Relaxed structures: InCuFe2Se4

In InCuFe2Se4, every Se atom was replaced by S or Te. Each began in the structure of InCuFe2Se4, and the atoms and the lattice relaxed within its symmetry.

InCuFe2Se4 (I-42m), spin-polarized, relaxed in PBEsol (GPAW):
{"group": "I-42m", "cell": {"a": 5.629, "c": 11.224}, "sites": [["Cu", "2a", 0, 0, 0], ["Fe", "4d", 0, 0.5, 0.25], ["In", "2b", 0, 0, 0.5], ["Se", "8i", 0.231, 0.231, 0.8644]]}

InCuFe2S4 (I-42m), held on the lattice of InCuFe2Se4, spin-polarized, relaxed in PBEsol (GPAW):
{"group": "I-42m", "cell": {"a": 5.629, "c": 11.224}, "sites": [["Cu", "2a", 0, 0, 0], ["Fe", "4d", 0, 0.5, 0.25], ["In", "2b", 0, 0, 0.5], ["S", "8i", 0.2345, 0.2345, 0.8646]]}
